Relaxed structures: VRu4Ge3

In VRu4Ge3, every Ru atom was replaced by Ir or Pt. Each began in the structure of VRu4Ge3, and the atoms and the lattice relaxed within its symmetry.

VRu4Ge3 (I4/mmm), spin-polarized, relaxed in BEEF-vdW (VASP):
{"group": "I4/mmm", "cell": {"a": 4.283, "c": 12.16}, "sites": [["Ge", "2b", 0, 0, 0.5], ["Ge", "4e", 0, 0, 0.2467], ["Ru", "8g", 0, 0.5, 0.1248], ["V", "2a", 0, 0, 0]]}

VRu4Ge3 (I4/mmm), spin-polarized, relaxed in LDA (GPAW):
{"group": "I4/mmm", "cell": {"a": 4.195, "c": 11.914}, "sites": [["Ge", "2b", 0, 0, 0.5], ["Ge", "4e", 0, 0, 0.2471], ["Ru", "8g", 0, 0.5, 0.1246], ["V", "2a", 0, 0, 0]]}

VRu4Ge3 (I4/mmm), spin-polarized, relaxed in SCAN (VASP):
{"group": "I4/mmm", "cell": {"a": 4.219, "c": 11.991}, "sites": [["Ge", "2b", 0, 0, 0.5], ["Ge", "4e", 0, 0, 0.2461], ["Ru", "8g", 0, 0.5, 0.1255], ["V", "2a", 0, 0, 0]]}

VIr4Ge3 (I4/mmm), spin-polarized, unstable to distortion according to a learned potential, relaxed in SCAN (VASP):
{"group": "I4/mmm", "cell": {"a": 3.992, "c": 13.906}, "sites": [["Ge", "2b", 0, 0, 0.5], ["Ge", "4e", 0, 0, 0.2519], ["Ir", "8g", 0, 0.5, 0.1295], ["V", "2a", 0, 0, 0]]}

VPt4Ge3 (I4/mmm), spin-polarized, unstable to distortion according to a learned potential, relaxed in BEEF-vdW (VASP):
{"group": "I4/mmm", "cell": {"a": 4.783, "c": 11.309}, "sites": [["Ge", "2b", 0, 0, 0.5], ["Ge", "4e", 0, 0, 0.2388], ["Pt", "8g", 0, 0.5, 0.1208], ["V", "2a", 0, 0, 0]]}

VPt4Ge3 (I4/mmm), spin-polarized, unstable to distortion according to a learned potential, relaxed in LDA (GPAW):
{"group": "I4/mmm", "cell": {"a": 4.674, "c": 10.908}, "sites": [["Ge", "2b", 0, 0, 0.5], ["Ge", "4e", 0, 0, 0.2377], ["Pt", "8g", 0, 0.5, 0.1201], ["V", "2a", 0, 0, 0]]}

VPt4Ge3 (I4/mmm), spin-polarized, unstable to distortion according to a learned potential, relaxed in SCAN (VASP) (doubtful):
{"group": "I4/mmm", "cell": {"a": 4.713, "c": 10.903}, "sites": [["Ge", "2b", 0, 0, 0.5], ["Ge", "4e", 0, 0, 0.2397], ["Pt", "8g", 0, 0.5, 0.122], ["V", "2a", 0, 0, 0]]}

VPt4Ge3 (I4/mmm), held on the lattice of VRu4Ge3, spin-polarized, relaxed in PBEsol (VASP):
{"group": "I4/mmm", "cell": {"a": 4.225, "c": 11.996}, "sites": [["Ge", "2b", 0, 0, 0.5], ["Ge", "4e", 0, 0, 0.2467], ["Pt", "8g", 0, 0.5, 0.119], ["V", "2a", 0, 0, 0]]}

VPt4Ge3 (I4/mmm), held on the lattice of VRu4Ge3, spin-polarized, relaxed in SCAN (VASP):
{"group": "I4/mmm", "cell": {"a": 4.219, "c": 11.99}, "sites": [["Ge", "2b", 0, 0, 0.5], ["Ge", "4e", 0, 0, 0.2461], ["Pt", "8g", 0, 0.5, 0.121], ["V", "2a", 0, 0, 0]]}
